Relaxed structures: AgCuAl

In AgCuAl, every Al atom was replaced by In or Sn. Each began in the structure of AgCuAl, and the atoms and the lattice relaxed within its symmetry.

AgCuSn (P3m1), held on the lattice of AgCuAl, relaxed in PBEsol (GPAW):
{"group": "P3m1", "cell": {"a": 2.81, "c": 6.408}, "sites": [["Ag", "1c", "2/3", "1/3", 0.6475], ["Cu", "1b", "1/3", "2/3", 0.3372], ["Sn", "1a", 0, 0, 0.0152]]}
